Relaxed structures: Sc5Co4Ni

In Sc5Co4Ni, one Co atom in 16 (site 1 of 2) was replaced by Fe, Zn or Ru. All runs used one cell of 40 atoms, in which the atoms and the lattice relaxed.

Sc5Co4Ni (P4/mmm), spin-polarized, relaxed in PBEsol:
{"group": "P4/mmm", "cell": {"a": 3.085, "c": 15.434}, "sites": [["Co", "2h", 0.5, 0.5, 0.0996], ["Co", "2h", 0.5, 0.5, 0.3001], ["Ni", "1d", 0.5, 0.5, 0.5], ["Sc", "1a", 0, 0, 0], ["Sc", "2g", 0, 0, 0.1987], ["Sc", "2g", 0, 0, 0.3969]]}

Fe substituting for Co (site 1 of 2) in Sc5Co4Ni (P4/mmm), 1 in 16, spin-polarized, relaxed in r2SCAN:
{"group": "I4mm", "cell": {"a": 6.284, "c": 31.511}, "sites": [["Co", "2a", 0, 0, 0.0985], ["Co", "2a", 0, 0, 0.199], ["Co", "2a", 0, 0, 0.4019], ["Co", "2a", 0, 0, 0.5985], ["Co", "2a", 0, 0, 0.6991], ["Co", "2a", 0, 0, 0.8003], ["Co", "2a", 0, 0, 0.9019], ["Co", "4b", 0, 0.5, 0.0985], ["Co", "4b", 0, 0.5, 0.199], ["Co", "4b", 0, 0.5, 0.3003], ["Co", "4b", 0, 0.5, 0.4019], ["Fe", "2a", 0, 0, 0.3002], ["Ni", "2a", 0, 0, 0.0002], ["Ni", "2a", 0, 0, 0.5003], ["Ni", "4b", 0, 0.5, 0.0002], ["Sc", "8c", 0.2492, 0.2492, 0.8506], ["Sc", "8c", 0.2493, 0.2493, 0.7491], ["Sc", "8c", 0.2498, 0.2498, 0.1498], ["Sc", "8c", 0.2499, 0.2499, 0.4495], ["Sc", "8c", 0.25, 0.25, 0.551]]}

Fe substituting for Co (site 1 of 2) in Sc5Co4Ni (P4/mmm), 1 in 16, spin-polarized, relaxed in PBEsol:
{"group": "I4mm", "cell": {"a": 6.167, "c": 30.838}, "sites": [["Co", "2a", 0, 0, 0.1], ["Co", "2a", 0, 0, 0.2], ["Co", "2a", 0, 0, 0.4003], ["Co", "2a", 0, 0, 0.5998], ["Co", "2a", 0, 0, 0.7], ["Co", "2a", 0, 0, 0.7998], ["Co", "2a", 0, 0, 0.9003], ["Co", "4b", 0, 0.5, 0.0999], ["Co", "4b", 0, 0.5, 0.1999], ["Co", "4b", 0, 0.5, 0.2998], ["Co", "4b", 0, 0.5, 0.4003], ["Fe", "2a", 0, 0, 0.2999], ["Ni", "2a", 0, 0, 0.0001], ["Ni", "2a", 0, 0, 0.4999], ["Ni", "4b", 0, 0.5, 0], ["Sc", "8c", 0.249, 0.249, 0.2503], ["Sc", "8c", 0.2491, 0.2491, 0.3492], ["Sc", "8c", 0.2498, 0.2498, 0.9484], ["Sc", "8c", 0.2499, 0.2499, 0.6506], ["Sc", "8c", 0.25, 0.25, 0.5515]]}

Zn substituting for Co (site 1 of 2) in Sc5Co4Ni (P4/mmm), 1 in 16, spin-polarized, relaxed in r2SCAN:
{"group": "I4mm", "cell": {"a": 6.325, "c": 31.468}, "sites": [["Co", "2a", 0, 0, 0.0983], ["Co", "2a", 0, 0, 0.1996], ["Co", "2a", 0, 0, 0.4015], ["Co", "2a", 0, 0, 0.5984], ["Co", "2a", 0, 0, 0.6986], ["Co", "2a", 0, 0, 0.8004], ["Co", "2a", 0, 0, 0.9024], ["Co", "4b", 0, 0.5, 0.0984], ["Co", "4b", 0, 0.5, 0.1993], ["Co", "4b", 0, 0.5, 0.3003], ["Co", "4b", 0, 0.5, 0.4018], ["Ni", "2a", 0, 0, 0.0003], ["Ni", "2a", 0, 0, 0.5003], ["Ni", "4b", 0, 0.5, 0.0003], ["Sc", "8c", 0.2438, 0.2438, 0.7482], ["Sc", "8c", 0.244, 0.244, 0.8516], ["Sc", "8c", 0.2493, 0.2493, 0.4501], ["Sc", "8c", 0.2494, 0.2494, 0.1493], ["Sc", "8c", 0.25, 0.25, 0.0508], ["Zn", "2a", 0, 0, 0.3]]}

Zn substituting for Co (site 1 of 2) in Sc5Co4Ni (P4/mmm), 1 in 16, spin-polarized, relaxed in PBEsol:
{"group": "I4mm", "cell": {"a": 6.195, "c": 30.982}, "sites": [["Co", "2a", 0, 0, 0.0994], ["Co", "2a", 0, 0, 0.1998], ["Co", "2a", 0, 0, 0.4007], ["Co", "2a", 0, 0, 0.5997], ["Co", "2a", 0, 0, 0.699], ["Co", "2a", 0, 0, 0.7999], ["Co", "2a", 0, 0, 0.9012], ["Co", "4b", 0, 0.5, 0.0996], ["Co", "4b", 0, 0.5, 0.1994], ["Co", "4b", 0, 0.5, 0.2999], ["Co", "4b", 0, 0.5, 0.4009], ["Ni", "2a", 0, 0, 0.0001], ["Ni", "2a", 0, 0, 0.5008], ["Ni", "4b", 0, 0.5, 0.0003], ["Sc", "8c", 0.2453, 0.2453, 0.7486], ["Sc", "8c", 0.2455, 0.2455, 0.8506], ["Sc", "8c", 0.2494, 0.2494, 0.4491], ["Sc", "8c", 0.2494, 0.2494, 0.15], ["Sc", "8c", 0.2499, 0.2499, 0.5515], ["Zn", "2a", 0, 0, 0.2993]]}

Ru substituting for Co (site 1 of 2) in Sc5Co4Ni (P4/mmm), 1 in 16, spin-polarized, relaxed in r2SCAN:
{"group": "I4mm", "cell": {"a": 6.289, "c": 31.417}, "sites": [["Co", "2a", 0, 0, 0.0989], ["Co", "2a", 0, 0, 0.1995], ["Co", "2a", 0, 0, 0.4014], ["Co", "2a", 0, 0, 0.5987], ["Co", "2a", 0, 0, 0.6992], ["Co", "2a", 0, 0, 0.8003], ["Co", "2a", 0, 0, 0.9018], ["Co", "4b", 0, 0.5, 0.0987], ["Co", "4b", 0, 0.5, 0.1995], ["Co", "4b", 0, 0.5, 0.3002], ["Co", "4b", 0, 0.5, 0.4015], ["Ni", "2a", 0, 0, 0.0002], ["Ni", "2a", 0, 0, 0.4998], ["Ni", "4b", 0, 0.5, 0.0001], ["Ru", "2a", 0, 0, 0.3003], ["Sc", "8c", 0.2488, 0.2488, 0.8501], ["Sc", "8c", 0.2489, 0.2489, 0.7496], ["Sc", "8c", 0.2498, 0.2498, 0.4492], ["Sc", "8c", 0.2498, 0.2498, 0.1501], ["Sc", "8c", 0.25, 0.25, 0.551]]}

Ru substituting for Co (site 1 of 2) in Sc5Co4Ni (P4/mmm), 1 in 16, spin-polarized, relaxed in PBEsol:
{"group": "I4mm", "cell": {"a": 6.182, "c": 30.885}, "sites": [["Co", "2a", 0, 0, 0.0997], ["Co", "2a", 0, 0, 0.1996], ["Co", "2a", 0, 0, 0.4007], ["Co", "2a", 0, 0, 0.5997], ["Co", "2a", 0, 0, 0.6993], ["Co", "2a", 0, 0, 0.7998], ["Co", "2a", 0, 0, 0.901], ["Co", "4b", 0, 0.5, 0.0997], ["Co", "4b", 0, 0.5, 0.1996], ["Co", "4b", 0, 0.5, 0.2998], ["Co", "4b", 0, 0.5, 0.4007], ["Ni", "2a", 0, 0, 0.0002], ["Ni", "2a", 0, 0, 0.5001], ["Ni", "4b", 0, 0.5, 0.0002], ["Ru", "2a", 0, 0, 0.2999], ["Sc", "8c", 0.2486, 0.2486, 0.8499], ["Sc", "8c", 0.2487, 0.2487, 0.7496], ["Sc", "8c", 0.2499, 0.2499, 0.4488], ["Sc", "8c", 0.2499, 0.2499, 0.1503], ["Sc", "8c", 0.25, 0.25, 0.5515]]}
